Crystal record: TaTiSi2 (P21/m)

This crystal was built from HfTiSi2 (P21/m; itself made from TiSi by substitution) by replacing Hf by Ta.

We optimised the atoms and lattice with plane-wave PBE in VASP, keeping the symmetry. For comparison we relaxed it with the machine-learned potential MACE-MPA-0.

Computing times, on virtual CPUs of a shared server
Method | k-points | One run
PBE (VASP) | 8×10×6 | 2.7 min on 2 CPUs
SCAN (VASP) | 8×10×6 | 5.6 min on 6 CPUs
MACE-MPA-0 | n/a | under 1 s on 1 CPU
One run is the wall time to compute the 8-atom cell from scratch, at fixed geometry with those k-points, plus any analysis of its bands, orbitals and charges, which differs between methods.

The density of states is a broadened average over interpolated bands, and can be 20% or more from the value at the Fermi level itself.

Method | Formation energy (eV/atom) | Volume per atom (Å³) | Bulk modulus (GPa) | Density of states at E_F (states/eV per atom)
PBE | −0.606 | 15.13 | n/a | 0.53
MACE-MPA-0 | −0.630 | 14.98 | 171 | n/a

It has no band gap in PBE, and the states at the Fermi level are mainly Ti d and Ta d.

At 0 K, MACE-MPA-0 finds no imaginary vibration in a supercell of 64 atoms.

The crystal is monoclinic (P21/m). Its primitive cell in POSCAR format:
TaTiSi2
1.0
5.0175 0 0.0043
0 3.7126 0
0.0053 0 6.4962
Si Ti Ta
4 2 2
Direct
0.8534 0.75 0.5402
0.1466 0.25 0.4598
0.362 0.25 0.9515
0.638 0.75 0.0485
0.3714 0.75 0.6759
0.6286 0.25 0.3241
0.8724 0.25 0.8245
0.1276 0.75 0.1755